Ba2SrSi6N2O12 (P3)

Ba2SrSi6N2O12 was modelled from Ba3Si6N2O12 (P-3) by replacing 33.3% of the Ba by Sr in an ordered pattern.

The geometry is from r2SCAN (VASP, 520 eV cutoff) under symmetry constraints. Single-point runs followed with the hybrid HSE06@PBE (GPAW). Values from PBEsol (VASP) and the machine-learned potential MACE-MPA-0+D3(BJ) follow a separate relaxation.

Computing times, on virtual CPUs of a shared server
Method | k-points | One run
r2SCAN (VASP) | 4×4×4 | not given
r2SCAN (GPAW) | 4×4×4 | 6.8 min on 8 CPUs
PBEsol (VASP) | 4×4×4 | not given
r2SCAN+rVV10 (VASP) | 4×4×4 | not given
HSE06@PBE (GPAW) | 2×2×2 | 2.4 min on 6 CPUs
MACE-MPA-0+D3(BJ) | n/a | under 1 s on 1 CPU
One run is the wall time to compute the 23-atom cell from scratch, at fixed geometry with those k-points, plus any analysis of its bands, orbitals and charges, which differs between methods.

The crystal is trigonal, P3 (No. 143), with a = 7.493 Å, c = 6.361 Å. Its sites are N 1b (1/3, 2/3, 0.547), 1c (2/3, 1/3, 0.430); O 3d (0.0700, 0.3747, 0.836), 3d (0.3586, 0.3083, 0.170), 3d (0.3189, 0.3030, 0.597), 3d (0.0130, 0.3115, 0.409); Si 3d (0.4059, 0.2387, 0.389), 3d (0.1727, 0.4094, 0.610); Sr 1b (1/3, 2/3, 0.096); Ba 1c (2/3, 1/3, 0.899), 1a (0, 0, 0.999). Sr has 1 N at 2.87 and 6 O at 2.67 to 2.82 Å.

Property | r2SCAN | HSE06@PBE | PBEsol | MACE-MPA-0+D3(BJ)
Band gap (eV) | 5.32 | 6.34 | 4.62 | n/a
Formation energy (eV/atom) | −2.957 | n/a | −2.783 | −2.905
Volume per atom (Å³) | 13.45 | n/a | 13.32 | 13.58
Bulk modulus (GPa) | n/a | n/a | n/a | 77
Harmonic-mean electron mass (m_e) | 0.510 | n/a | 0.465 | n/a
Harmonic-mean hole mass (m_e) | 2.08 | n/a | 1.98 | n/a

In r2SCAN the gap is indirect; the valence edge is mainly O p.

At 0 K, MACE-MPA-0+D3(BJ) finds no imaginary vibration in a supercell of 46 atoms.